Ca3ScNP2 (Immm)

Ca3ScNP2 was derived from Ca3LaNP2 (Immm) by replacing La by Sc.

Method
Structure relaxed by r2SCAN in the program VASP. Also run on that structure: the hybrid HSE06 (VASP). Relaxed separately: PBEsol (VASP) and the machine-learned potential MACE-MPA-0+D3(BJ).

Computing times, on virtual CPUs of a shared Intel Xeon server
Method | k-points | One run
r2SCAN (VASP) | 6×6×6 | 4 min on 1 CPU
PBEsol (VASP) | 6×6×6 | 1.9 min on 1 CPU
r2SCAN+rVV10 (VASP) | 6×6×6 | 5.4 min on 1 CPU
TASK (VASP) | 6×6×6 | 19 min on 1 CPU
HSEsol (VASP) | 3×3×3 | 2.6 min on 6 CPUs
HSE06 (VASP) | 3×3×3 | 2.5 min on 6 CPUs
MACE-MPA-0+D3(BJ) | n/a | under 1 s on 1 CPU
One run is the wall time to compute the 7-atom cell from scratch, at fixed geometry with those k-points, plus any analysis of its bands, orbitals and charges, which differs between methods.

The formation energy's elemental references include orthorhombic P.

Structure
The crystal is orthorhombic, Immm (No. 71), with a = 4.337 Å, b = 4.511 Å, c = 14.847 Å. Its sites are N 2d (0, 1/2, 0); P 4j (1/2, 0, 0.1331); Ca 2a (0, 0, 0), 4j (0, 1/2, 0.1701); Sc 2c (0, 0, 1/2).

Properties
Property | Method and value
Band gap (eV) | r2SCAN gives 0.67, HSE06 gives 1.13, PBEsol gives 0.25
Formation energy (eV/atom) | r2SCAN gives −1.456, PBEsol gives −1.312, MACE-MPA-0+D3(BJ) gives −1.332
Volume per atom (Å³) | r2SCAN gives 20.75, PBEsol gives 20.17, MACE-MPA-0+D3(BJ) gives 19.95
Bulk modulus (GPa) | MACE-MPA-0+D3(BJ) gives 77
Harmonic-mean electron mass (m_e) | r2SCAN gives 0.282
Harmonic-mean hole mass (m_e) | r2SCAN gives 0.27

In r2SCAN the gap is indirect; the valence edge is mainly N p and P p; the conduction edge is mainly Sc d and Ca d.

Stability
At 0 K, MACE-MPA-0+D3(BJ) finds it unstable, with imaginary vibration in a supercell of 28 atoms (down to 60i cm⁻¹).